Relaxed structures: Mn2AlSi

In Mn2AlSi, every Al atom was replaced by Ga or Cd. Each began in the structure of Mn2AlSi, and the atoms and the lattice relaxed within its symmetry.

Mn2AlSi (P4/mmm), spin-polarized, relaxed in optPBE-vdW (VASP):
{"group": "P4/mmm", "cell": {"a": 2.926, "c": 5.588}, "sites": [["Al", "1c", 0.5, 0.5, 0], ["Mn", "2g", 0, 0, 0.2724], ["Si", "1d", 0.5, 0.5, 0.5]]}

Mn2AlSi (P4/mmm), spin-polarized, relaxed in HSE06 (our DFT code):
{"group": "P4/mmm", "cell": {"a": 2.932, "c": 5.421}, "sites": [["Al", "1c", 0.5, 0.5, 0], ["Mn", "2g", 0, 0, 0.2692], ["Si", "1d", 0.5, 0.5, 0.5]]}

Mn2GaSi (P4/mmm), spin-polarized, relaxed in optPBE-vdW (VASP):
{"group": "P4/mmm", "cell": {"a": 2.675, "c": 7.039}, "sites": [["Ga", "1c", 0.5, 0.5, 0], ["Mn", "2g", 0, 0, 0.2699], ["Si", "1d", 0.5, 0.5, 0.5]]}

Mn2GaSi (P4/mmm), spin-polarized, relaxed in r2SCAN (our DFT code) (doubtful):
{"group": "P4/mmm", "cell": {"a": 2.631, "c": 7.211}, "sites": [["Ga", "1c", 0.5, 0.5, 0], ["Mn", "2g", 0, 0, 0.2679], ["Si", "1d", 0.5, 0.5, 0.5]]}

Mn2GaSi (P4/mmm), spin-polarized, relaxed in HSE06 (our DFT code) (doubtful):
{"group": "P4/mmm", "cell": {"a": 2.838, "c": 7.806}, "sites": [["Ga", "1c", 0.5, 0.5, 0], ["Mn", "2g", 0, 0, 0.2597], ["Si", "1d", 0.5, 0.5, 0.5]]}

Mn2CdSi (P4/mmm), spin-polarized, relaxed in optPBE-vdW (VASP):
{"group": "P4/mmm", "cell": {"a": 2.777, "c": 7.354}, "sites": [["Cd", "1c", 0.5, 0.5, 0], ["Mn", "2g", 0, 0, 0.2945], ["Si", "1d", 0.5, 0.5, 0.5]]}

Mn2CdSi (P4/mmm), spin-polarized, relaxed in r2SCAN (our DFT code) (doubtful):
{"group": "P4/mmm", "cell": {"a": 2.726, "c": 7.651}, "sites": [["Cd", "1c", 0.5, 0.5, 0], ["Mn", "2g", 0, 0, 0.2913], ["Si", "1d", 0.5, 0.5, 0.5]]}

Mn2CdSi (P4/mmm), spin-polarized, relaxed in HSE06 (our DFT code) (doubtful):
{"group": "P4/mmm", "cell": {"a": 2.919, "c": 7.995}, "sites": [["Cd", "1c", 0.5, 0.5, 0], ["Mn", "2g", 0, 0, 0.2776], ["Si", "1d", 0.5, 0.5, 0.5]]}

Mn2GaSi (P4/mmm), held on the lattice of Mn2AlSi, spin-polarized, relaxed in PBEsol (our DFT code):
{"group": "P4/mmm", "cell": {"a": 2.877, "c": 5.567}, "sites": [["Ga", "1c", 0.5, 0.5, 0], ["Mn", "2g", 0, 0, 0.269], ["Si", "1d", 0.5, 0.5, 0.5]]}

Mn2GaSi (P4/mmm), held on the lattice of Mn2AlSi, spin-polarized, relaxed in optPBE-vdW (VASP):
{"group": "P4/mmm", "cell": {"a": 2.925, "c": 5.589}, "sites": [["Ga", "1c", 0.5, 0.5, 0], ["Mn", "2g", 0, 0, 0.2703], ["Si", "1d", 0.5, 0.5, 0.5]]}

Mn2GaSi (P4/mmm), held on the lattice of Mn2AlSi, spin-polarized, relaxed in r2SCAN (our DFT code) (doubtful):
{"group": "P4/mmm", "cell": {"a": 2.919, "c": 5.466}, "sites": [["Ga", "1c", 0.5, 0.5, 0], ["Mn", "2g", 0, 0, 0.269], ["Si", "1d", 0.5, 0.5, 0.5]]}

Mn2GaSi (P4/mmm), held on the lattice of Mn2AlSi, spin-polarized, relaxed in HSE06 (our DFT code) (doubtful):
{"group": "P4/mmm", "cell": {"a": 2.933, "c": 5.419}, "sites": [["Ga", "1c", 0.5, 0.5, 0], ["Mn", "2g", 0, 0, 0.2668], ["Si", "1d", 0.5, 0.5, 0.5]]}
